Relaxed structures: Y5GaAl4

Films of Y5GaAl4 with (110) faces were cut to different thicknesses. Each has the bulk's composition, and bare surfaces. The in-plane lattice was held at the bulk's, and all atoms relaxed.

Y5GaAl4 (P4/mmm), relaxed in PBEsol:
{"group": "P4/mmm", "cell": {"a": 3.554, "c": 17.811}, "sites": [["Al", "2h", 0.5, 0.5, 0.1003], ["Al", "2h", 0.5, 0.5, 0.301], ["Ga", "1d", 0.5, 0.5, 0.5], ["Y", "1a", 0, 0, 0], ["Y", "2g", 0, 0, 0.2006], ["Y", "2g", 0, 0, 0.4023]]}

The (110) surface of Y5GaAl4 (P4/mmm), 5.0 Å film, relaxed in r2SCAN:
20
Lattice="18.0082 0 0 0 5.081 0 0 0 15.5152" pbc="T T F"
Y 3.613 2.541 6.066
Y 14.395 2.541 6.066
Y 0 2.541 6.321
Y 7.181 2.541 6.318
Y 10.827 2.541 6.318
Ga 9.004 0 6.71
Al 1.969 0 6.797
Al 5.236 0 6.776
Al 12.772 0 6.776
Al 16.04 0 6.797
Al 1.969 2.541 8.719
Al 5.236 2.541 8.739
Al 12.772 2.541 8.739
Al 16.04 2.541 8.719
Ga 9.004 2.541 8.805
Y 0 0 9.195
Y 7.181 0 9.197
Y 10.827 0 9.197
Y 3.613 0 9.449
Y 14.395 0 9.449

The (110) surface of Y5GaAl4 (P4/mmm), 5.0 Å film, relaxed in PBEsol:
20
Lattice="17.8101 0 0 0 5.026 0 0 0 15.5152" pbc="T T F"
Y 3.566 2.513 6.06
Y 14.244 2.513 6.06
Y 0 2.513 6.341
Y 7.087 2.513 6.338
Y 10.723 2.513 6.338
Al 1.962 0 6.819
Al 5.151 0 6.794
Ga 8.905 0 6.753
Al 12.659 0 6.794
Al 15.848 0 6.819
Al 1.962 2.513 8.696
Al 5.151 2.513 8.721
Al 12.659 2.513 8.721
Al 15.848 2.513 8.696
Ga 8.905 2.513 8.762
Y 0 0 9.174
Y 7.087 0 9.177
Y 10.723 0 9.177
Y 3.566 0 9.455
Y 14.244 0 9.455

The (110) surface of Y5GaAl4 (P4/mmm), 7.5 Å film, relaxed in r2SCAN:
30
Lattice="18.0082 0 0 0 5.081 0 0 0 18.0304" pbc="T T F"
Y 3.607 2.541 6.274
Y 14.401 2.541 6.274
Al 1.813 0 6.458
Al 5.385 0 6.452
Ga 9.004 0 6.46
Al 12.623 0 6.452
Al 16.195 0 6.458
Y 0 2.541 6.488
Y 7.212 2.541 6.493
Y 10.796 2.541 6.493
Y 0 0 9.015
Y 3.607 0 9.015
Y 7.221 0 9.015
Y 10.787 0 9.015
Y 14.401 0 9.015
Al 1.909 2.541 9.015
Al 5.294 2.541 9.015
Ga 9.004 2.541 9.015
Al 12.714 2.541 9.015
Al 16.099 2.541 9.015
Y 0 2.541 11.543
Y 7.212 2.541 11.537
Y 10.796 2.541 11.537
Al 1.813 0 11.573
Al 5.385 0 11.578
Ga 9.004 0 11.57
Al 12.623 0 11.578
Al 16.195 0 11.573
Y 3.607 2.541 11.757
Y 14.401 2.541 11.757

The (110) surface of Y5GaAl4 (P4/mmm), 7.5 Å film, relaxed in PBEsol:
30
Lattice="17.8101 0 0 0 5.026 0 0 0 18.0304" pbc="T T F"
Y 3.567 2.513 6.317
Y 14.243 2.513 6.317
Al 1.795 0 6.496
Al 5.327 0 6.495
Ga 8.905 0 6.494
Al 12.483 0 6.495
Al 16.015 0 6.496
Y 0 2.513 6.5
Y 7.139 2.513 6.516
Y 10.671 2.513 6.516
Y 0 0 9.015
Y 3.568 0 9.015
Y 7.147 0 9.015
Y 10.663 0 9.015
Y 14.242 0 9.015
Al 1.872 2.513 9.015
Al 5.253 2.513 9.015
Ga 8.905 2.513 9.015
Al 12.557 2.513 9.015
Al 15.938 2.513 9.015
Al 1.795 0 11.534
Al 5.327 0 11.535
Ga 8.905 0 11.536
Al 12.483 0 11.535
Al 16.015 0 11.534
Y 0 2.513 11.53
Y 7.139 2.513 11.515
Y 10.671 2.513 11.515
Y 3.567 2.513 11.714
Y 14.243 2.513 11.714

The (110) surface of Y5GaAl4 (P4/mmm), 10.1 Å film, relaxed in r2SCAN:
40
Lattice="18.0082 0 0 0 5.081 0 0 0 20.5455" pbc="T T F"
Y 0 2.541 6.245
Y 3.604 2.541 6.198
Y 14.404 2.541 6.198
Y 7.244 2.541 6.376
Y 10.765 2.541 6.376
Ga 9.004 0 6.547
Al 1.803 0 6.602
Al 5.382 0 6.621
Al 12.626 0 6.621
Al 16.205 0 6.602
Al 1.806 2.541 8.734
Al 16.202 2.541 8.734
Al 5.344 2.541 8.773
Al 12.664 2.541 8.773
Ga 9.004 2.541 8.866
Y 3.578 0 9.145
Y 7.215 0 9.138
Y 10.793 0 9.138
Y 14.43 0 9.145
Y 0 0 9.153
Y 0 2.541 11.393
Y 3.578 2.541 11.4
Y 7.215 2.541 11.408
Y 10.793 2.541 11.408
Y 14.43 2.541 11.4
Ga 9.004 0 11.68
Al 1.806 0 11.811
Al 5.344 0 11.773
Al 12.664 0 11.773
Al 16.202 0 11.811
Al 1.803 2.541 13.943
Al 5.382 2.541 13.924
Al 12.626 2.541 13.924
Al 16.205 2.541 13.943
Ga 9.004 2.541 13.999
Y 7.244 0 14.169
Y 10.765 0 14.169
Y 0 0 14.301
Y 3.604 0 14.348
Y 14.404 0 14.348

The (110) surface of Y5GaAl4 (P4/mmm), 10.1 Å film, relaxed in PBEsol:
40
Lattice="17.8101 0 0 0 5.026 0 0 0 20.5455" pbc="T T F"
Y 3.567 2.513 6.245
Y 14.243 2.513 6.245
Y 0 2.513 6.29
Y 7.161 2.513 6.41
Y 10.649 2.513 6.41
Ga 8.905 0 6.627
Al 1.789 0 6.651
Al 5.322 0 6.669
Al 12.488 0 6.669
Al 16.022 0 6.651
Al 1.789 2.513 8.748
Al 16.021 2.513 8.748
Al 5.291 2.513 8.782
Al 12.519 2.513 8.782
Ga 8.905 2.513 8.862
Y 0 0 9.172
Y 3.544 0 9.169
Y 7.137 0 9.164
Y 10.673 0 9.164
Y 14.266 0 9.169
Y 0 2.513 11.373
Y 3.544 2.513 11.377
Y 7.137 2.513 11.382
Y 10.673 2.513 11.382
Y 14.266 2.513 11.377
Ga 8.905 0 11.684
Al 1.789 0 11.798
Al 5.291 0 11.763
Al 12.519 0 11.763
Al 16.021 0 11.798
Al 1.789 2.513 13.895
Al 5.322 2.513 13.877
Ga 8.905 2.513 13.919
Al 12.488 2.513 13.877
Al 16.022 2.513 13.895
Y 7.161 0 14.136
Y 10.649 0 14.136
Y 0 0 14.256
Y 3.567 0 14.301
Y 14.243 0 14.301
